Relaxed structures: CeAgCd2

The Ag and Ce atoms of CeAgCd2 were arranged in different patterns on the sites that they share. All patterns used one cell of 16 atoms with 8 of these sites, and the atoms and the lattice relaxed.

CeAgCd2 (Fm-3m), spin-polarized, relaxed in PBEsol (VASP):
{"group": "Fm-3m", "cell": {"a": 7.073}, "sites": [["Ag", "4b", 0, 0, 0.5], ["Cd", "8c", 0.25, 0.25, 0.25], ["Ce", "4a", 0, 0, 0]]}
